Relaxed structures: C6H4ClN3

Hydrostatic pressure was applied to C6H4ClN3. The atoms and the lattice relaxed at each pressure.

C6H4ClN3 (P-1), relaxed in r2SCAN+D3(BJ):
{"group": "P-1", "cell": {"a": 6.329, "b": 7.025, "c": 7.921, "alpha": 63.85, "beta": 71.1, "gamma": 70.46}, "sites": [["C", "2i", 0.2349, 0.2723, 0.705], ["C", "2i", 0.2986, 0.7859, 0.4255], ["C", "2i", 0.3284, 0.2754, 0.5177], ["C", "2i", 0.3861, 0.7408, 0.7296], ["C", "2i", 0.4058, 0.2921, 0.2277], ["C", "2i", 0.4062, 0.7929, 0.2441], ["Cl", "2i", 0.1138, 0.7663, 0.8598], ["H", "2i", 0.0503, 0.3034, 0.7535], ["H", "2i", 0.1163, 0.7998, 0.4841], ["H", "2i", 0.3052, 0.8233, 0.1441], ["H", "2i", 0.3768, 0.3048, 0.0956], ["N", "2i", 0.2315, 0.302, 0.3802], ["N", "2i", 0.3625, 0.2373, 0.8223], ["N", "2i", 0.4338, 0.7529, 0.5444]]}

C6H4ClN3 (P-1), relaxed in r2SCAN+rVV10:
{"group": "P-1", "cell": {"a": 6.315, "b": 6.948, "c": 7.894, "alpha": 116.03, "beta": 91.72, "gamma": 109.54}, "sites": [["C", "2i", 0.234, 0.0226, 0.2943], ["C", "2i", 0.2983, 0.7895, 0.5755], ["C", "2i", 0.3285, 0.207, 0.4821], ["C", "2i", 0.3851, 0.5299, 0.2703], ["C", "2i", 0.4066, 0.4802, 0.7727], ["C", "2i", 0.4068, 0.9641, 0.7574], ["Cl", "2i", 0.112, 0.3746, 0.14], ["H", "2i", 0.0486, 0.9432, 0.246], ["H", "2i", 0.1154, 0.7172, 0.5168], ["H", "2i", 0.3058, 0.0342, 0.8582], ["H", "2i", 0.3781, 0.6003, 0.9055], ["N", "2i", 0.2315, 0.3181, 0.6199], ["N", "2i", 0.3613, 0.9396, 0.1762], ["N", "2i", 0.4334, 0.7033, 0.4561]]}

C6H4ClN3 (P-1), at 0.5 GPa, relaxed in r2SCAN+D3(BJ):
{"group": "P-1", "cell": {"a": 6.275, "b": 6.897, "c": 7.859, "alpha": 115.99, "beta": 91.69, "gamma": 109.5}, "sites": [["C", "2i", 0.2323, 0.0217, 0.2936], ["C", "2i", 0.2974, 0.7891, 0.5764], ["C", "2i", 0.3272, 0.2064, 0.4822], ["C", "2i", 0.3845, 0.5294, 0.2693], ["C", "2i", 0.4059, 0.4805, 0.7746], ["C", "2i", 0.4063, 0.964, 0.7591], ["Cl", "2i", 0.1101, 0.3737, 0.1391], ["H", "2i", 0.0462, 0.9417, 0.2454], ["H", "2i", 0.1137, 0.7165, 0.5177], ["H", "2i", 0.3048, 0.0338, 0.8604], ["H", "2i", 0.377, 0.6006, 0.9079], ["N", "2i", 0.2299, 0.3177, 0.6213], ["N", "2i", 0.3606, 0.9392, 0.1748], ["N", "2i", 0.4332, 0.7032, 0.4561]]}

C6H4ClN3 (P-1), at 0.5 GPa, relaxed in rVV10:
{"group": "P-1", "cell": {"a": 6.259, "b": 6.929, "c": 7.867, "alpha": 116.07, "beta": 91.61, "gamma": 109.4}, "sites": [["C", "2i", 0.2305, 0.0207, 0.2939], ["C", "2i", 0.2947, 0.7876, 0.5765], ["C", "2i", 0.3256, 0.2064, 0.483], ["C", "2i", 0.3843, 0.5269, 0.2673], ["C", "2i", 0.404, 0.9633, 0.76], ["C", "2i", 0.4043, 0.4823, 0.7768], ["Cl", "2i", 0.1071, 0.3688, 0.1355], ["H", "2i", 0.0429, 0.9389, 0.246], ["H", "2i", 0.1096, 0.7147, 0.5174], ["H", "2i", 0.3012, 0.0325, 0.8623], ["H", "2i", 0.3743, 0.6031, 0.9105], ["N", "2i", 0.2267, 0.3182, 0.623], ["N", "2i", 0.3604, 0.9381, 0.1737], ["N", "2i", 0.4323, 0.7016, 0.455]]}

C6H4ClN3 (P-1), at 0.5 GPa, relaxed in r2SCAN+rVV10:
{"group": "P-1", "cell": {"a": 6.262, "b": 6.837, "c": 7.826, "alpha": 115.7, "beta": 91.78, "gamma": 109.52}, "sites": [["C", "2i", 0.2314, 0.0213, 0.2928], ["C", "2i", 0.2971, 0.79, 0.5774], ["C", "2i", 0.327, 0.2062, 0.4818], ["C", "2i", 0.3842, 0.5298, 0.2696], ["C", "2i", 0.4061, 0.4803, 0.7745], ["C", "2i", 0.4066, 0.965, 0.7604], ["Cl", "2i", 0.109, 0.374, 0.1392], ["H", "2i", 0.0447, 0.9415, 0.2447], ["H", "2i", 0.1128, 0.7173, 0.5185], ["H", "2i", 0.305, 0.0351, 0.8623], ["H", "2i", 0.3773, 0.6008, 0.9083], ["N", "2i", 0.2295, 0.3176, 0.621], ["N", "2i", 0.3596, 0.9384, 0.1736], ["N", "2i", 0.4331, 0.7037, 0.4567]]}

C6H4ClN3 (P-1), at 1 GPa, relaxed in r2SCAN+D3(BJ):
{"group": "P-1", "cell": {"a": 6.227, "b": 6.807, "c": 7.79, "alpha": 115.71, "beta": 91.7, "gamma": 109.43}, "sites": [["C", "2i", 0.2301, 0.0204, 0.2926], ["C", "2i", 0.2964, 0.7897, 0.5781], ["C", "2i", 0.3258, 0.2058, 0.4822], ["C", "2i", 0.384, 0.5289, 0.2685], ["C", "2i", 0.4052, 0.481, 0.7764], ["C", "2i", 0.4061, 0.9654, 0.7616], ["Cl", "2i", 0.1078, 0.3728, 0.1385], ["H", "2i", 0.0428, 0.94, 0.2446], ["H", "2i", 0.1115, 0.7167, 0.5193], ["H", "2i", 0.3041, 0.0355, 0.8641], ["H", "2i", 0.376, 0.6018, 0.9106], ["N", "2i", 0.228, 0.3177, 0.6226], ["N", "2i", 0.3592, 0.9376, 0.1727], ["N", "2i", 0.4331, 0.7034, 0.4565]]}

C6H4ClN3 (P-1), at 1 GPa, relaxed in rVV10:
{"group": "P-1", "cell": {"a": 6.22, "b": 6.841, "c": 7.812, "alpha": 115.77, "beta": 91.63, "gamma": 109.42}, "sites": [["C", "2i", 0.2284, 0.0198, 0.2927], ["C", "2i", 0.2941, 0.7885, 0.578], ["C", "2i", 0.3244, 0.2058, 0.4827], ["C", "2i", 0.3837, 0.5271, 0.2668], ["C", "2i", 0.4038, 0.4822, 0.778], ["C", "2i", 0.4043, 0.9646, 0.7623], ["Cl", "2i", 0.105, 0.3688, 0.135], ["H", "2i", 0.0397, 0.938, 0.2449], ["H", "2i", 0.108, 0.7154, 0.5188], ["H", "2i", 0.3011, 0.0342, 0.8653], ["H", "2i", 0.3737, 0.6034, 0.9125], ["N", "2i", 0.2251, 0.3179, 0.6237], ["N", "2i", 0.3588, 0.9369, 0.1717], ["N", "2i", 0.4323, 0.7022, 0.4556]]}

C6H4ClN3 (P-1), at 1 GPa, relaxed in r2SCAN+rVV10:
{"group": "P-1", "cell": {"a": 6.218, "b": 6.753, "c": 7.764, "alpha": 115.43, "beta": 91.79, "gamma": 109.47}, "sites": [["C", "2i", 0.2297, 0.0205, 0.2923], ["C", "2i", 0.2959, 0.7901, 0.5785], ["C", "2i", 0.326, 0.206, 0.4821], ["C", "2i", 0.3834, 0.5291, 0.2685], ["C", "2i", 0.4057, 0.4811, 0.7765], ["C", "2i", 0.4061, 0.9658, 0.7623], ["Cl", "2i", 0.1066, 0.373, 0.1381], ["H", "2i", 0.0418, 0.9402, 0.2445], ["H", "2i", 0.1105, 0.7171, 0.5195], ["H", "2i", 0.3041, 0.0362, 0.8651], ["H", "2i", 0.3767, 0.6023, 0.9112], ["N", "2i", 0.228, 0.3178, 0.6225], ["N", "2i", 0.3587, 0.9374, 0.172], ["N", "2i", 0.4327, 0.7035, 0.4567]]}

C6H4ClN3 (P-1), at 1.5 GPa, relaxed in r2SCAN+D3(BJ):
{"group": "P-1", "cell": {"a": 6.188, "b": 6.73, "c": 7.735, "alpha": 115.45, "beta": 91.68, "gamma": 109.44}, "sites": [["C", "2i", 0.2288, 0.02, 0.2922], ["C", "2i", 0.2949, 0.7896, 0.5789], ["C", "2i", 0.3252, 0.2059, 0.4825], ["C", "2i", 0.383, 0.5281, 0.2675], ["C", "2i", 0.4051, 0.4819, 0.7782], ["C", "2i", 0.4053, 0.9658, 0.7631], ["Cl", "2i", 0.1054, 0.3717, 0.1374], ["H", "2i", 0.0406, 0.9392, 0.2443], ["H", "2i", 0.1091, 0.7164, 0.52], ["H", "2i", 0.3028, 0.0362, 0.8664], ["H", "2i", 0.3755, 0.6032, 0.9131], ["N", "2i", 0.2269, 0.3181, 0.6239], ["N", "2i", 0.3588, 0.937, 0.1714], ["N", "2i", 0.4324, 0.7031, 0.4564]]}

C6H4ClN3 (P-1), at 1.5 GPa, relaxed in rVV10:
{"group": "P-1", "cell": {"a": 6.186, "b": 6.768, "c": 7.76, "alpha": 115.51, "beta": 91.65, "gamma": 109.39}, "sites": [["C", "2i", 0.2272, 0.0194, 0.2922], ["C", "2i", 0.293, 0.7885, 0.5788], ["C", "2i", 0.3238, 0.2059, 0.483], ["C", "2i", 0.3829, 0.5265, 0.266], ["C", "2i", 0.4036, 0.4829, 0.7796], ["C", "2i", 0.4037, 0.9651, 0.7637], ["Cl", "2i", 0.103, 0.368, 0.1342], ["H", "2i", 0.0377, 0.9374, 0.2446], ["H", "2i", 0.106, 0.7152, 0.5195], ["H", "2i", 0.3002, 0.0351, 0.8675], ["H", "2i", 0.3733, 0.6045, 0.9147], ["N", "2i", 0.2242, 0.3182, 0.6248], ["N", "2i", 0.3583, 0.9362, 0.1705], ["N", "2i", 0.4318, 0.702, 0.4556]]}

C6H4ClN3 (P-1), at 1.5 GPa, relaxed in r2SCAN+rVV10:
{"group": "P-1", "cell": {"a": 6.181, "b": 6.683, "c": 7.712, "alpha": 115.2, "beta": 91.77, "gamma": 109.47}, "sites": [["C", "2i", 0.2285, 0.02, 0.2918], ["C", "2i", 0.2946, 0.79, 0.5792], ["C", "2i", 0.3253, 0.206, 0.4824], ["C", "2i", 0.3826, 0.5283, 0.2675], ["C", "2i", 0.4054, 0.9662, 0.7637], ["C", "2i", 0.4054, 0.4819, 0.7782], ["Cl", "2i", 0.1044, 0.3718, 0.1371], ["H", "2i", 0.0397, 0.9394, 0.2441], ["H", "2i", 0.1083, 0.7168, 0.5201], ["H", "2i", 0.3028, 0.037, 0.8673], ["H", "2i", 0.3761, 0.6035, 0.9135], ["N", "2i", 0.2268, 0.3182, 0.6238], ["N", "2i", 0.3582, 0.9368, 0.1708], ["N", "2i", 0.4321, 0.7033, 0.4566]]}
